Relaxed structures: Ti4Al3

In Ti4Al3, one Al atom in 12 was replaced by Si or Zn. All runs used one cell of 28 atoms, in which the atoms and the lattice relaxed.

Ti4Al3 (Cmmm), relaxed in r2SCAN+rVV10:
{"group": "Cmmm", "cell": {"a": 5.139, "b": 8.895, "c": 4.924}, "sites": [["Al", "2c", 0, 0.5, 0.5], ["Al", "4f", 0.25, 0.25, 0.5], ["Ti", "4i", 0, 0.3331, 0], ["Ti", "4k", 0, 0, 0.2298]]}

Ti4Al3 (Cmmm), relaxed in HSE12s:
{"group": "Cmmm", "cell": {"a": 5.122, "b": 8.865, "c": 4.94}, "sites": [["Al", "2c", 0, 0.5, 0.5], ["Al", "4f", 0.25, 0.25, 0.5], ["Ti", "4i", 0, 0.3331, 0], ["Ti", "4k", 0, 0, 0.2308]]}

Si substituting for Al in Ti4Al3 (Cmmm), 1 in 12, relaxed in r2SCAN:
{"group": "C2/m", "cell": {"a": 10.261, "b": 9.835, "c": 10.259, "beta": 120.0}, "sites": [["Al", "2b", 0, 0.5, 0], ["Al", "2c", 0, 0, 0.5], ["Al", "2d", 0, 0.5, 0.5], ["Al", "4i", 0.2494, 0, 0.2491], ["Al", "4i", 0.2495, 0, 0], ["Al", "4i", 0.2499, 0, 0.4999], ["Al", "4i", 0.25, 0, 0.7503], ["Si", "2a", 0, 0, 0], ["Ti", "8j", 0.0001, 0.1343, 0.7524], ["Ti", "8j", 0.0007, 0.3646, 0.7506], ["Ti", "8j", 0.1652, 0.2483, 0.0822], ["Ti", "8j", 0.167, 0.2502, 0.5837]]}

Si substituting for Al in Ti4Al3 (Cmmm), 1 in 12, relaxed in PBEsol:
{"group": "C2/m", "cell": {"a": 10.231, "b": 9.726, "c": 10.228, "beta": 120.0}, "sites": [["Al", "2b", 0, 0.5, 0], ["Al", "2c", 0, 0, 0.5], ["Al", "2d", 0, 0.5, 0.5], ["Al", "4i", 0.2493, 0, 0.2492], ["Al", "4i", 0.2495, 0, 0.9999], ["Al", "4i", 0.2498, 0, 0.4998], ["Al", "4i", 0.2499, 0, 0.7503], ["Si", "2a", 0, 0, 0], ["Ti", "8j", 0.0001, 0.1347, 0.7526], ["Ti", "8j", 0.0007, 0.3644, 0.7505], ["Ti", "8j", 0.1648, 0.248, 0.082], ["Ti", "8j", 0.167, 0.2502, 0.5837]]}

Si substituting for Al in Ti4Al3 (Cmmm), 1 in 12, relaxed in r2SCAN+rVV10:
{"group": "C2/m", "cell": {"a": 10.241, "b": 9.817, "c": 10.238, "beta": 120.0}, "sites": [["Al", "2b", 0, 0.5, 0], ["Al", "2c", 0, 0, 0.5], ["Al", "2d", 0, 0.5, 0.5], ["Al", "4i", 0.2494, 0, 0.2491], ["Al", "4i", 0.2495, 0, 0], ["Al", "4i", 0.2499, 0, 0.4999], ["Al", "4i", 0.2499, 0, 0.7503], ["Si", "2a", 0, 0, 0], ["Ti", "8j", 0.0001, 0.1343, 0.7524], ["Ti", "8j", 0.0007, 0.3646, 0.7506], ["Ti", "8j", 0.1652, 0.2483, 0.0822], ["Ti", "8j", 0.167, 0.2502, 0.5837]]}

Si substituting for Al in Ti4Al3 (Cmmm), 1 in 12, relaxed in HSE12s:
{"group": "C2/m", "cell": {"a": 10.202, "b": 9.868, "c": 10.199, "beta": 120.0}, "sites": [["Al", "2b", 0, 0.5, 0], ["Al", "2c", 0, 0, 0.5], ["Al", "2d", 0, 0.5, 0.5], ["Al", "4i", 0.2497, 0, 0.2492], ["Al", "4i", 0.2497, 0, 0.0002], ["Al", "4i", 0.2498, 0, 0.7502], ["Al", "4i", 0.2499, 0, 0.4999], ["Si", "2a", 0, 0, 0], ["Ti", "8j", 0.0001, 0.1333, 0.2475], ["Ti", "8j", 0.0005, 0.3652, 0.7506], ["Ti", "8j", 0.1654, 0.2484, 0.0823], ["Ti", "8j", 0.1671, 0.2502, 0.5835]]}

Si substituting for Al in Ti4Al3 (Cmmm), 1 in 12, relaxed in HSE06:
{"group": "C2/m", "cell": {"a": 10.23, "b": 9.834, "c": 10.227, "beta": 120.0}, "sites": [["Al", "2b", 0, 0.5, 0], ["Al", "2c", 0, 0, 0.5], ["Al", "2d", 0, 0.5, 0.5], ["Al", "4i", 0.2496, 0, 0.0001], ["Al", "4i", 0.2496, 0, 0.2492], ["Al", "4i", 0.2498, 0, 0.7502], ["Al", "4i", 0.2499, 0, 0.4999], ["Si", "2a", 0, 0, 0], ["Ti", "8j", 0.0001, 0.1341, 0.2476], ["Ti", "8j", 0.0006, 0.3646, 0.7507], ["Ti", "8j", 0.1654, 0.2483, 0.0822], ["Ti", "8j", 0.1671, 0.2502, 0.5836]]}

Zn substituting for Al in Ti4Al3 (Cmmm), 1 in 12, relaxed in r2SCAN:
{"group": "C2/m", "cell": {"a": 10.259, "b": 9.865, "c": 10.258, "beta": 119.83}, "sites": [["Al", "2a", 0, 0, 0], ["Al", "2c", 0, 0, 0.5], ["Al", "2d", 0, 0.5, 0.5], ["Al", "4i", 0.0002, 0, 0.7502], ["Al", "4i", 0.0014, 0.5, 0.2472], ["Al", "4i", 0.2472, 0.5, 0.0014], ["Al", "4i", 0.2498, 0.5, 0.4997], ["Ti", "8j", 0.0834, 0.2497, 0.9168], ["Ti", "8j", 0.0835, 0.2502, 0.4162], ["Ti", "8j", 0.2496, 0.3653, 0.7506], ["Ti", "8j", 0.2496, 0.1355, 0.7496], ["Zn", "2b", 0, 0.5, 0]]}

Zn substituting for Al in Ti4Al3 (Cmmm), 1 in 12, relaxed in PBEsol:
{"group": "C2/m", "cell": {"a": 10.221, "b": 9.768, "c": 10.221, "beta": 119.82}, "sites": [["Al", "2a", 0, 0, 0], ["Al", "2c", 0, 0, 0.5], ["Al", "2d", 0, 0.5, 0.5], ["Al", "4i", 0.0003, 0, 0.7502], ["Al", "4i", 0.0015, 0.5, 0.247], ["Al", "4i", 0.2471, 0.5, 0.0015], ["Al", "4i", 0.2498, 0.5, 0.4997], ["Ti", "8j", 0.0833, 0.2497, 0.9169], ["Ti", "8j", 0.0835, 0.2502, 0.4162], ["Ti", "8j", 0.2495, 0.3653, 0.7507], ["Ti", "8j", 0.2498, 0.1356, 0.7498], ["Zn", "2b", 0, 0.5, 0]]}

Zn substituting for Al in Ti4Al3 (Cmmm), 1 in 12, relaxed in r2SCAN+rVV10:
{"group": "C2/m", "cell": {"a": 10.237, "b": 9.843, "c": 10.237, "beta": 119.83}, "sites": [["Al", "2a", 0, 0, 0], ["Al", "2c", 0, 0, 0.5], ["Al", "2d", 0, 0.5, 0.5], ["Al", "4i", 0.0003, 0, 0.7502], ["Al", "4i", 0.0014, 0.5, 0.2471], ["Al", "4i", 0.2471, 0.5, 0.0014], ["Al", "4i", 0.2498, 0.5, 0.4997], ["Ti", "8j", 0.0833, 0.2498, 0.9168], ["Ti", "8j", 0.0835, 0.2502, 0.4162], ["Ti", "8j", 0.2496, 0.3652, 0.7506], ["Ti", "8j", 0.2497, 0.1356, 0.7497], ["Zn", "2b", 0, 0.5, 0]]}

Zn substituting for Al in Ti4Al3 (Cmmm), 1 in 12, relaxed in HSE12s:
{"group": "C2/m", "cell": {"a": 10.217, "b": 9.871, "c": 10.215, "beta": 119.85}, "sites": [["Al", "2a", 0, 0, 0], ["Al", "2c", 0, 0, 0.5], ["Al", "2d", 0, 0.5, 0.5], ["Al", "4i", 0.0001, 0, 0.7501], ["Al", "4i", 0.0013, 0.5, 0.2477], ["Al", "4i", 0.2476, 0.5, 0.0012], ["Al", "4i", 0.2498, 0.5, 0.4998], ["Ti", "8j", 0.0834, 0.2502, 0.4162], ["Ti", "8j", 0.0836, 0.2494, 0.9165], ["Ti", "8j", 0.2492, 0.1355, 0.7492], ["Ti", "8j", 0.2495, 0.3654, 0.7505], ["Zn", "2b", 0, 0.5, 0]]}

Zn substituting for Al in Ti4Al3 (Cmmm), 1 in 12, relaxed in HSE06:
{"group": "C2/m", "cell": {"a": 10.238, "b": 9.848, "c": 10.237, "beta": 119.84}, "sites": [["Al", "2a", 0, 0, 0], ["Al", "2c", 0, 0, 0.5], ["Al", "2d", 0, 0.5, 0.5], ["Al", "4i", 0.0002, 0, 0.7501], ["Al", "4i", 0.0014, 0.5, 0.2475], ["Al", "4i", 0.2474, 0.5, 0.0013], ["Al", "4i", 0.2498, 0.5, 0.4998], ["Ti", "8j", 0.0834, 0.2502, 0.4162], ["Ti", "8j", 0.0835, 0.2495, 0.9166], ["Ti", "8j", 0.2494, 0.1359, 0.7493], ["Ti", "8j", 0.2496, 0.365, 0.7506], ["Zn", "2b", 0, 0.5, 0]]}
